Computed properties of TiPt7Si8 (Pm)

The starting structure is that of PtSi (Pnma), with 1/8 of the Pt replaced by Ti in one ordered arrangement.

The geometry is from r2SCAN (VASP, 450 eV cutoff) under symmetry constraints. Values from the machine-learned potential MACE-MPA-0 follow a separate relaxation.

Computing times, on virtual CPUs of a shared Intel Xeon server
Method | k-points | One run
r2SCAN (VASP) | 4×9×4 | 3.5 min on 8 CPUs
SCAN (VASP) | 4×9×4 | 6.2 min on 4 CPUs
MACE-MPA-0 | n/a | under 1 s on 1 CPU
One run is the wall time to compute the 16-atom cell from scratch, at fixed geometry with those k-points, plus any analysis of its bands, orbitals and charges, which differs between methods.

The density of states is a broadened average over interpolated bands, and can be 20% or more from the value at the Fermi level itself.

Formation energy (eV/atom): r2SCAN gives −0.673, MACE-MPA-0 gives −0.668
Volume per atom (Å³): r2SCAN gives 15.16, MACE-MPA-0 gives 15.23
Bulk modulus (GPa): MACE-MPA-0 gives 179
Density of states within 0.4 eV of E_F (states/eV per atom): r2SCAN gives 0.35

It has no band gap in r2SCAN, and the states at the Fermi level are mainly Pt d and Ti d.

At 0 K, MACE-MPA-0 finds no imaginary vibration in a supercell of 32 atoms.

The crystal is monoclinic (Pm). Its primitive cell in fractional coordinates:
a, b, c = 8.248, 3.584, 8.243 Å; α, β, γ = 90°, 95.39°, 90°
Si 0.3009 0 0.3688
Si 0.6969 0.5 0.6181
Si 0.8749 0 0.299
Si 0.1162 0.5 0.7084
Si 0.8036 0 0.8789
Si 0.21 0.5 0.1322
Si 0.3773 0 0.7965
Si 0.6206 0.5 0.1958
Ti 0.0904 0.5 0.4036
Pt 0.8958 0 0.6003
Pt 0.0995 0 0.9095
Pt 0.9027 0.5 0.1048
Pt 0.4138 0 0.0856
Pt 0.6052 0.5 0.899
Pt 0.5952 0 0.3968
Pt 0.3969 0.5 0.6026